Computed properties of CsK4F5 (C2/m)

This crystal was modelled from CsRb4F5 (C2/m) by replacing Rb by K.

How was it computed?
We optimised the atoms and lattice with plane-wave r2SCAN in our DFT code, keeping the symmetry. We then ran the hybrid HSE06 (our DFT code) and the hybrid r2SCAN50+SOC (our DFT code) on the result. For comparison we relaxed it with PBEsol (our DFT code).

Computing times, on virtual CPUs of a shared AMD EPYC server
Method | k-points | One run
r2SCAN (our DFT code) | 7×7×7 | 83 s on 1 CPU
PBEsol (our DFT code) | 7×7×7 | 63 s on 1 CPU
r2SCAN+D3(BJ) (our DFT code) | 7×7×7 | 65 s on 1 CPU
HSE06 (our DFT code) | 4×4×4 | 47 s on 2 CPUs
r2SCAN50+SOC (our DFT code) | 4×4×4 | 4.6 min on 8 CPUs
HSE06+BSE (VASP) | 5×5×5 | not given
One run is the wall time to compute the 10-atom cell from scratch, at fixed geometry with those k-points, plus any analysis of its bands, orbitals and charges, which differs between methods. The time of a method with +BSE in its name includes its semilocal bands and screening, but not the run whose gap it borrows.

r2SCAN50 is a global hybrid on r2SCAN. r2SCAN50 typically makes a semiconductor's gap 2.2 eV too wide.

Where are the atoms?
The crystal is monoclinic (C2/m). Its primitive cell in extended XYZ format, in Å:
10
Lattice="0 -3.8613 0 -6.3944 1.9306 -0.0002 -1.7345 1.9306 -8.273" pbc="T T T"
F -4.064 1.931 -4.137
F -6.97 0 -5.648
F -1.159 0 -2.625
F -3.7 0 -7.325
F -4.429 0 -0.948
K -2.854 -1.931 -1.726
K -5.275 1.931 -6.547
K -5.764 0 -3.345
K -2.365 0 -4.928
Cs 0 0 0

Cs has 6 F at 2.87 to 2.91 Å; K has 6 F at 2.60 to 2.82 Å.

What is known of its stability?
At 0 K, r2SCAN finds no imaginary vibration at the zone centre.

What does the calculation predict?
Band gap (eV): r2SCAN gives 6.64, HSE06 gives 7.90, PBEsol gives 5.87, r2SCAN50+SOC gives 11.42
Formation energy (eV/atom): r2SCAN gives −2.895, PBEsol gives −2.689
Volume per atom (Å³): r2SCAN gives 20.43, PBEsol gives 20.23
Mean static permittivity: r2SCAN gives 6.5, PBEsol gives 7.5
Harmonic-mean electron mass (m_e): r2SCAN gives 0.508
Mean electronic permittivity: r2SCAN gives 2.03, PBEsol gives 2.13

In r2SCAN the gap is nearly direct; the valence edge is mainly F p. Excitons were added by the Bethe-Salpeter equation (HSE06+BSE, in VASP), on PBEsol bands moved rigidly to the gap of HSE06. In tests, such excitons' binding energies lay up to 35% above those of published calculations. The ions are held still. In a polar crystal their screening weakens the real binding, at times severalfold if it is well under 1 eV. The equation's k-mesh and limited bands can put its refractive index 5% off, or 10% near the absorption edge. HSE06's gap is often 1 to 3 eV too narrow in a wide-gap crystal, and about 1 eV in a thin film, which puts the excitons too low by as much, and an index up to 15% too high. In HSE06+BSE, the lowest direct exciton's binding energy is 1.41 eV, the lowest bright exciton's energy is 6.50 eV and the mean refractive index at 589 nm is 1.49. The binding energy counts from the smallest direct gap, and that exciton is bright.